Computed properties of Fe2VN3 (P3m1)

The starting structure is that of FeN (F-43m), with 1/3 of the Fe replaced by V in one ordered arrangement.

Method
We optimised the atoms and lattice with plane-wave PBEsol in our DFT code, keeping the symmetry. For comparison we relaxed it with the machine-learned potential MACE-MPA-0.

Computing times, on virtual CPUs of a shared Intel Xeon (Granite Rapids) server
Method | k-points | One run
PBEsol (our DFT code) | 13×13×5 | 70 s on 8 CPUs
MACE-MPA-0 | n/a | under 1 s on 1 CPU
One run is the wall time to compute the 6-atom cell from scratch, at fixed geometry with those k-points, plus any analysis of its bands, orbitals and charges, which differs between methods.

The density of states is a broadened average over interpolated bands, and can be 20% or more from the value at the Fermi level itself. Bulk Fe2VN3 was computed with parallel spins. At its relaxed geometry under PBEsol, the lower of two antiparallel starts ends within 15 meV per magnetic atom, so the true order is left open.

Structure
The crystal is trigonal (P3m1). Its primitive cell in POSCAR format:
Fe2VN3
1.0
2.9934 0 0
-1.4967 2.5923 0
0 0 7.3969
N V Fe
3 1 2
Direct
0.6667 0.3333 0.9056
0.3333 0.6667 0.5876
0 0 0.2551
0 0 0.0062
0.6667 0.3333 0.6517
0.3333 0.6667 0.3437

Properties
Formation energy (eV/atom): PBEsol gives −0.510, MACE-MPA-0 gives −0.371
Spin moment per atom (μB): PBEsol gives 0.10
Volume per atom (Å³): PBEsol gives 9.57, MACE-MPA-0 gives 9.89
Bulk modulus (GPa): MACE-MPA-0 gives 105
Density of states at E_F (states/eV per atom): PBEsol gives 0.73

It has no band gap in PBEsol, and the states at the Fermi level are mainly Fe d and V d. In GPAW, PBEsol gives a formation energy of −0.441 eV/atom. r2SCAN in our DFT code has no result, as it didn't converge within the allowed steps. The hybrid HSE06 in our DFT code has no result, as its electronic state failed the program's own checks.

Stability
At 0 K, MACE-MPA-0 finds it unstable, with imaginary vibration in a supercell of 24 atoms (down to 47i cm⁻¹).